Relaxed structures: TiNb4AlC2

Films of TiNb4AlC2 with (11-20) faces were cut to different thicknesses. Each has the bulk's composition, and bare surfaces. The in-plane lattice was held at the bulk's, and all atoms relaxed.

The (11-20) surface of TiNb4AlC2 (P-6m2), 4.6 Å film, relaxed in PBEsol (GPAW):
24
Lattice="14.2209 0 0 0 5.3208 0 0 0 16.0722" pbc="T T F"
C 3.535 4.526 6.508
C 10.686 4.526 6.508
Nb 2.332 2.857 6.611
Nb 11.889 2.857 6.611
Ti 0 0.428 6.702
Nb 4.766 0.848 6.674
Nb 9.455 0.848 6.674
Al 7.11 2.617 6.676
Nb 2.255 0.072 8.036
Nb 11.966 0.072 8.036
C 3.505 1.858 8.036
C 10.716 1.858 8.036
Ti 0 3.151 8.036
Nb 4.784 3.621 8.036
Nb 9.437 3.621 8.036
Al 7.11 5.261 8.036
Ti 0 0.428 9.37
Nb 4.766 0.848 9.398
Nb 9.455 0.848 9.398
Al 7.11 2.617 9.396
Nb 2.332 2.857 9.461
Nb 11.889 2.857 9.461
C 3.535 4.526 9.564
C 10.686 4.526 9.564

The (11-20) surface of TiNb4AlC2 (P-6m2), 6.1 Å film, relaxed in PBEsol (GPAW):
32
Lattice="14.2209 0 0 0 5.3208 0 0 0 17.6082" pbc="T T F"
Nb 4.727 0.83 6.548
Nb 9.493 0.83 6.548
Nb 2.378 2.795 6.538
Nb 11.843 2.795 6.538
C 3.576 4.463 6.562
C 10.645 4.463 6.562
Ti 0 0.855 6.849
Al 7.11 2.432 6.925
Al 7.11 5.199 7.801
Ti 0 3.537 7.913
C 3.552 1.808 7.985
C 10.669 1.808 7.985
Nb 2.331 0.032 8.08
Nb 11.89 0.032 8.08
Nb 4.807 3.57 8.066
Nb 9.414 3.57 8.066
Nb 4.807 0.91 9.542
Nb 9.414 0.91 9.542
Nb 2.331 2.692 9.528
Nb 11.89 2.692 9.528
C 3.552 4.468 9.623
C 10.669 4.468 9.623
Ti 0 0.876 9.696
Al 7.11 2.539 9.807
Al 7.11 5.092 10.683
Ti 0 3.515 10.76
C 3.576 1.802 11.046
C 10.645 1.802 11.046
Nb 2.378 0.135 11.071
Nb 11.843 0.135 11.071
Nb 4.727 3.49 11.06
Nb 9.493 3.49 11.06

The (11-20) surface of TiNb4AlC2 (P-6m2), 7.7 Å film, relaxed in PBEsol (GPAW):
40
Lattice="14.2209 0 0 0 5.3208 0 0 0 19.1443" pbc="T T F"
C 3.562 4.462 6.526
C 10.659 4.462 6.526
Nb 4.793 0.797 6.571
Nb 9.428 0.797 6.571
Nb 2.332 2.786 6.612
Nb 11.889 2.786 6.612
Ti 0 0.73 6.793
Al 7.11 2.5 6.76
Nb 2.349 0.039 8.035
Nb 11.872 0.039 8.035
C 3.599 1.783 7.98
C 10.622 1.783 7.98
Ti 0 3.536 8.032
Nb 4.828 3.564 7.989
Nb 9.393 3.564 7.989
Al 7.11 5.281 7.962
Ti 0 0.827 9.572
Nb 4.849 0.917 9.572
Nb 9.372 0.917 9.572
Nb 2.432 2.682 9.572
Nb 11.789 2.682 9.572
Al 7.11 2.763 9.572
C 3.62 4.472 9.572
C 10.601 4.472 9.572
Nb 2.349 0.039 11.109
Nb 11.872 0.039 11.109
Ti 0 3.536 11.112
C 3.599 1.783 11.164
C 10.622 1.783 11.164
Nb 4.828 3.564 11.155
Nb 9.393 3.564 11.155
Al 7.11 5.281 11.183
Ti 0 0.73 12.351
Al 7.11 2.5 12.384
Nb 2.332 2.786 12.532
Nb 11.889 2.786 12.532
Nb 4.793 0.797 12.573
Nb 9.428 0.797 12.573
C 3.562 4.462 12.619
C 10.659 4.462 12.619
